Relaxed structures: VCu3

In VCu3, every V atom was replaced by Fe, Nb or Ta. Each began in the structure of VCu3, and the atoms and the lattice relaxed within its symmetry.

VCu3 (Pm-3m), spin-polarized, relaxed in HSE12 (our DFT code):
{"group": "Pm-3m", "cell": {"a": 3.766}, "sites": [["Cu", "3c", 0, 0.5, 0.5], ["V", "1a", 0, 0, 0]]}

FeCu3 (Pm-3m), spin-polarized, not the ground state, relaxed in r2SCAN (our DFT code):
{"group": "Pm-3m", "cell": {"a": 3.617}, "sites": [["Cu", "3c", 0, 0.5, 0.5], ["Fe", "1a", 0, 0, 0]]}

FeCu3 (Pm-3m), spin-polarized, not the ground state, relaxed in rVV10 (our DFT code):
{"group": "Pm-3m", "cell": {"a": 3.661}, "sites": [["Cu", "3c", 0, 0.5, 0.5], ["Fe", "1a", 0, 0, 0]]}

FeCu3 (Pm-3m), spin-polarized, not the ground state, relaxed in HSE06 (our DFT code):
{"group": "Pm-3m", "cell": {"a": 3.683}, "sites": [["Cu", "3c", 0, 0.5, 0.5], ["Fe", "1a", 0, 0, 0]]}

FeCu3 (Pm-3m), spin-polarized, not the ground state, relaxed in HSE12 (our DFT code):
{"group": "Pm-3m", "cell": {"a": 3.689}, "sites": [["Cu", "3c", 0, 0.5, 0.5], ["Fe", "1a", 0, 0, 0]]}

FeCu3 (Pm-3m), spin-polarized, not the ground state, relaxed in WC (SIESTA):
{"group": "Pm-3m", "cell": {"a": 3.58}, "sites": [["Cu", "3c", 0, 0.5, 0.5], ["Fe", "1a", 0, 0, 0]]}

NbCu3 (Pm-3m), unstable to distortion according to a learned potential, relaxed in HSE12 (our DFT code):
{"group": "Pm-3m", "cell": {"a": 3.824}, "sites": [["Cu", "3c", 0, 0.5, 0.5], ["Nb", "1a", 0, 0, 0]]}

NbCu3 (Pm-3m), unstable to distortion according to a learned potential, relaxed in WC (SIESTA):
{"group": "Pm-3m", "cell": {"a": 3.763}, "sites": [["Cu", "3c", 0, 0.5, 0.5], ["Nb", "1a", 0, 0, 0]]}

TaCu3 (Pm-3m), unstable to distortion according to a learned potential, relaxed in r2SCAN (our DFT code):
{"group": "Pm-3m", "cell": {"a": 3.778}, "sites": [["Cu", "3c", 0, 0.5, 0.5], ["Ta", "1a", 0, 0, 0]]}

TaCu3 (Pm-3m), unstable to distortion according to a learned potential, relaxed in PBEsol (VASP):
{"group": "Pm-3m", "cell": {"a": 3.765}, "sites": [["Cu", "3c", 0, 0.5, 0.5], ["Ta", "1a", 0, 0, 0]]}

TaCu3 (Pm-3m), unstable to distortion according to a learned potential, relaxed in rVV10 (our DFT code):
{"group": "Pm-3m", "cell": {"a": 3.836}, "sites": [["Cu", "3c", 0, 0.5, 0.5], ["Ta", "1a", 0, 0, 0]]}

TaCu3 (Pm-3m), unstable to distortion according to a learned potential, relaxed in HSE06 (our DFT code):
{"group": "Pm-3m", "cell": {"a": 3.812}, "sites": [["Cu", "3c", 0, 0.5, 0.5], ["Ta", "1a", 0, 0, 0]]}

TaCu3 (Pm-3m), unstable to distortion according to a learned potential, relaxed in HSE12 (our DFT code):
{"group": "Pm-3m", "cell": {"a": 3.813}, "sites": [["Cu", "3c", 0, 0.5, 0.5], ["Ta", "1a", 0, 0, 0]]}

TaCu3 (Pm-3m), unstable to distortion according to a learned potential, relaxed in WC (SIESTA):
{"group": "Pm-3m", "cell": {"a": 3.755}, "sites": [["Cu", "3c", 0, 0.5, 0.5], ["Ta", "1a", 0, 0, 0]]}

TaCu3 (Pm-3m), held on the lattice of VCu3, relaxed in r2SCAN (our DFT code):
{"group": "Pm-3m", "cell": {"a": 3.693}, "sites": [["Cu", "3c", 0, 0.5, 0.5], ["Ta", "1a", 0, 0, 0]]}

TaCu3 (Pm-3m), held on the lattice of VCu3, relaxed in PBEsol (VASP):
{"group": "Pm-3m", "cell": {"a": 3.669}, "sites": [["Cu", "3c", 0, 0.5, 0.5], ["Ta", "1a", 0, 0, 0]]}

TaCu3 (Pm-3m), held on the lattice of VCu3, relaxed in rVV10 (our DFT code):
{"group": "Pm-3m", "cell": {"a": 3.742}, "sites": [["Cu", "3c", 0, 0.5, 0.5], ["Ta", "1a", 0, 0, 0]]}

TaCu3 (Pm-3m), held on the lattice of VCu3, relaxed in HSE06 (our DFT code):
{"group": "Pm-3m", "cell": {"a": 3.76}, "sites": [["Cu", "3c", 0, 0.5, 0.5], ["Ta", "1a", 0, 0, 0]]}

TaCu3 (Pm-3m), held on the lattice of VCu3, relaxed in HSE12 (our DFT code):
{"group": "Pm-3m", "cell": {"a": 3.766}, "sites": [["Cu", "3c", 0, 0.5, 0.5], ["Ta", "1a", 0, 0, 0]]}

TaCu3 (Pm-3m), held on the lattice of VCu3, relaxed in WC (SIESTA):
{"group": "Pm-3m", "cell": {"a": 3.667}, "sites": [["Cu", "3c", 0, 0.5, 0.5], ["Ta", "1a", 0, 0, 0]]}
